Relaxed structures: Hf2SSe2Te

The amount of Nb in a sheet of Hf2SSe2Te was varied, by putting it in place of one Hf atom (next to 2 S, 2 Se and 2 Te) in cells of 36, 24 and 12 atoms. In each cell the atoms and the in-plane lattice relaxed.

A sheet of Hf2SSe2Te, relaxed in r2SCAN (VASP):
6
Lattice="3.7941 0 0 0 6.558 0 0 0 16.3904" pbc="T T F"
Se 1.897 2.17 6.521
S 0 5.484 6.697
Hf 0 3.324 8.026
Hf 1.897 6.516 8.018
Se 1.897 4.355 9.584
Te 0 1.104 9.88

A sheet of Hf2SSe2Te, relaxed in PBEsol (GPAW):
6
Lattice="3.7206 0 0 0 6.4476 0 0 0 16.3904" pbc="T T F"
Se 1.86 2.131 6.492
S 0 5.391 6.666
Hf 0 3.267 8.026
Hf 1.86 6.406 8.015
Se 1.86 4.282 9.621
Te 0 1.09 9.905

Nb substituting for Hf (next to 2 S, 2 Se and 2 Te) in a sheet of Hf2SSe2Te, 8.33% Nb, relaxed in r2SCAN (VASP):
36
Lattice="0 -13.0407 0 11.3079 6.5204 0 0 0 16.3904" pbc="T T F"
Se 1.885 -10.869 6.513
Se 1.885 -4.419 6.518
Se 5.65 -4.365 6.502
Se 9.435 -4.356 6.516
Se 5.642 2.164 6.516
Se 9.428 2.156 6.502
S 0.037 -7.555 6.704
S 3.732 -7.555 6.704
S 7.537 -7.585 6.681
S 0.006 -1.075 6.682
S 3.763 -1.075 6.682
S 7.54 -1.065 6.681
Hf 0.015 -9.707 8.029
Hf 3.754 -9.707 8.029
Hf 5.646 -6.569 8.006
Hf 9.432 -6.564 8.015
Hf 0.012 -3.232 8.015
Hf 3.757 -3.232 8.015
Hf 7.538 -3.218 8.018
Hf 1.885 -0.042 8.018
Hf 5.645 -0.043 8.015
Hf 9.431 -0.048 8.006
Hf 7.539 3.303 8.018
Nb 1.885 -6.562 8.067
Se 1.885 -8.69 9.621
Se 5.652 -8.702 9.594
Se 1.885 -2.203 9.591
Se 5.645 -2.2 9.587
Se 9.425 -2.181 9.594
Se 9.433 4.32 9.587
Te -0.001 -11.936 9.89
Te 0.027 -5.447 9.888
Te 3.742 -5.447 9.888
Te 7.53 -5.424 9.886
Te 3.77 1.104 9.89
Te 7.548 1.097 9.886

Nb substituting for Hf (next to 2 S, 2 Se and 2 Te) in a sheet of Hf2SSe2Te, 8.33% Nb, relaxed in PBEsol (GPAW):
36
Lattice="0 -12.794 0 11.0491 6.397 0 0 0 16.3904" pbc="T T F"
Se 1.842 -10.669 6.475
Se 1.842 -4.357 6.497
Se 5.519 -4.285 6.467
Se 9.223 -4.274 6.478
Se 5.509 2.123 6.478
Se 9.213 2.112 6.467
S 7.358 -7.438 6.641
S 0.006 -1.062 6.644
S 3.677 -1.062 6.644
S 7.374 -1.041 6.641
S 0.054 -7.406 6.673
S 3.63 -7.406 6.673
Hf 0.018 -9.52 8.026
Hf 3.665 -9.52 8.026
Hf 5.505 -6.44 8.008
Hf 9.212 -6.443 8.005
Hf 0.013 -3.178 8.021
Hf 3.67 -3.178 8.021
Hf 7.369 -3.154 8.012
Hf 1.842 -0.045 8.01
Hf 5.52 -0.046 8.005
Hf 9.228 -0.043 8.008
Hf 7.363 3.243 8.012
Nb 1.842 -6.448 8.076
Se 5.522 -8.538 9.636
Se 1.842 -2.159 9.636
Se 5.52 -2.156 9.628
Se 9.21 -2.141 9.636
Se 9.213 4.241 9.628
Se 1.842 -8.523 9.664
Te 0 -11.704 9.919
Te 0.023 -5.338 9.924
Te 3.66 -5.338 9.924
Te 7.365 -5.315 9.914
Te 3.683 1.09 9.919
Te 7.367 1.082 9.914

Nb substituting for Hf (next to 2 S, 2 Se and 2 Te) in a sheet of Hf2SSe2Te, 12.5% Nb, relaxed in r2SCAN (VASP):
24
Lattice="7.5185 6.5026 0 -7.5185 6.5026 0 0 0 16.3904" pbc="T T F"
Se -1.873 2.156 6.499
Se 1.88 2.164 6.508
Se 1.88 8.599 6.515
Se -1.886 8.659 6.499
S -3.758 5.433 6.677
S 0.029 5.475 6.699
S 3.73 5.475 6.699
S -0.001 11.936 6.677
Hf -3.769 3.275 8.011
Hf 0.009 3.323 8.023
Hf 3.751 3.323 8.023
Hf -5.639 6.456 8.011
Hf -1.878 6.462 8.014
Hf 5.637 6.462 8.014
Hf 0.01 9.777 8.011
Nb 1.88 6.435 8.056
Se -1.885 4.319 9.594
Se 1.88 4.338 9.624
Se -1.875 10.821 9.594
Se 1.88 10.807 9.592
Te 0.001 1.105 9.893
Te -3.76 7.607 9.893
Te 0.025 7.575 9.888
Te 3.735 7.575 9.888

Nb substituting for Hf (next to 2 S, 2 Se and 2 Te) in a sheet of Hf2SSe2Te, 12.5% Nb, relaxed in PBEsol (GPAW):
24
Lattice="7.3315 6.3678 0 -7.3315 6.3678 0 0 0 16.3904" pbc="T T F"
Se -1.824 2.108 6.458
Se 1.833 2.116 6.464
Se 1.833 8.401 6.486
Se -1.841 8.476 6.458
S -3.658 5.317 6.636
S -0.008 11.685 6.636
S 0.044 5.367 6.663
S 3.622 5.367 6.663
Hf -3.673 3.202 8.014
Hf 0.012 3.257 8.021
Hf 3.654 3.257 8.021
Hf -5.499 6.316 7.996
Hf -1.822 6.329 8.011
Hf 5.488 6.329 8.011
Hf 0.007 9.569 8.014
Nb 1.833 6.3 8.06
Se -1.836 4.232 9.642
Se -1.83 10.599 9.642
Se 1.833 10.586 9.636
Se 1.833 4.249 9.668
Te 0.007 1.087 9.925
Te 0.022 7.428 9.926
Te 3.644 7.428 9.926
Te -3.673 7.454 9.925

Nb substituting for Hf (next to 2 S, 2 Se and 2 Te) in a sheet of Hf2SSe2Te, 25% Nb, relaxed in r2SCAN (VASP):
12
Lattice="-3.7183 6.4474 0 -3.7183 -6.4474 0 0 0 16.3904" pbc="T T F"
Se -5.577 2.14 6.476
Se -1.859 2.081 6.517
S -3.684 -1.042 6.668
S -3.752 5.406 6.668
Hf -3.716 -3.162 8.006
Hf -5.577 -0.047 7.986
Hf -3.72 3.285 8.006
Nb -1.859 -0.032 8.09
Se -5.577 -2.16 9.609
Se -1.859 -2.162 9.628
Te -3.728 -5.377 9.9
Te -3.708 1.07 9.9

Nb substituting for Hf (next to 2 S, 2 Se and 2 Te) in a sheet of Hf2SSe2Te, 25% Nb, relaxed in PBEsol (GPAW):
12
Lattice="-3.6272 6.2997 0 -3.6272 -6.2997 0 0 0 16.3904" pbc="T T F"
Se -5.441 2.089 6.434
Se -1.814 2.027 6.481
S -3.584 -1.013 6.631
S -3.67 5.287 6.631
Hf -3.625 -3.096 8.011
Hf -5.441 -0.039 7.993
Hf -3.63 3.204 8.011
Nb -1.814 -0.046 8.07
Se -5.441 -2.109 9.66
Se -1.814 -2.104 9.672
Te -3.641 -5.25 9.929
Te -3.614 1.05 9.929
